RhAl3S6 (R-3)

The starting structure is a calculated one from the Alexandria database (agm002252934).

r2SCAN: meta-GGA DFT (our DFT code), gave the structure
HSE06: hybrid DFT (our DFT code), at the r2SCAN geometry
PBEsol: plane-wave DFT (our DFT code), relaxed for itself
PET-OMat-S: machine-learned potential, relaxed for itself

Computing times, on virtual CPUs of a shared AMD EPYC server
Method | k-points | One run
r2SCAN (our DFT code) | 5×5×5 | 48 s on 1 CPU
PBEsol (our DFT code) | 5×5×5 | 17 s on 1 CPU
MVS (VASP) | 5×5×5 | not given
r2SCAN+SOC (our DFT code) | 5×5×5 | 61 s on 1 CPU
HSE06 (our DFT code) | 3×3×3 | 49 s on 1 CPU
DD-RSH-CAM (our DFT code) | 3×3×3 | 51 s on 1 CPU
PET-OMat-S | n/a | under 1 s on 1 CPU
PBEsol+DMFT (w2dynamics) | 8×8×8 | not given
One run is the wall time to compute the 10-atom cell from scratch, at fixed geometry with those k-points, plus any analysis of its bands, orbitals and charges, which differs between methods. One run of DD-RSH-CAM (our DFT code) leaves out the run for its permittivity. DMFT's k-points and times are for primitive cells, which can have fewer atoms, and one run covers its bands and all the iterations of its loop.

The formation energy's elemental references include the S8 molecule.

The crystal is trigonal (R-3). Its primitive cell in POSCAR format:
RhAl3S6
1.0
-5.6063 3.0037 1.7342
-5.6063 0 -3.4684
-5.6063 -3.0037 1.7342
Al S Rh
3 6 1
Direct
0 0 0
0.6806 0.6806 0.6806
0.3194 0.3194 0.3194
0.7321 0.1036 0.3995
0.2679 0.8964 0.6005
0.1036 0.3995 0.7321
0.8964 0.6005 0.2679
0.3995 0.7321 0.1036
0.6005 0.2679 0.8964
0.5 0.5 0.5

Al has 6 S at 2.38 to 2.45 Å; Rh has 6 S at 2.40 Å.

Property | r2SCAN | HSE06 | PBEsol | PET-OMat-S
Band gap (eV) | 1.27 | 1.94 | 0.98 | n/a
Formation energy (eV/atom) | −1.034 | n/a | −0.927 | −0.862
Volume per atom (Å³) | 17.52 | n/a | 17.21 | 17.85
Mean static permittivity | 15.7 | n/a | n/a | n/a
Bulk modulus (GPa) | n/a | n/a | 83 | 85
Harmonic-mean electron mass (m_e) | 0.700 | n/a | 0.643 | n/a

In r2SCAN the gap is indirect; the valence edge is mainly S p and Rh d; the conduction edge is mainly Rh d and S p. Dynamical mean-field theory (PBEsol+DMFT in w2dynamics; U = 4.5 eV and J = 0.67 eV on Rh d; a static U of 3 eV on S p) describes the paramagnet at 600 K. Such results depend on U and J, and a gap is typically 0.6 eV off. The paramagnet is an insulator, whose states are 27% Rh d just below the gap and 42% just above. It has a gap of about 1.4 eV and no large unscreened d moment.

At 0 K, r2SCAN finds no imaginary vibration at the zone centre.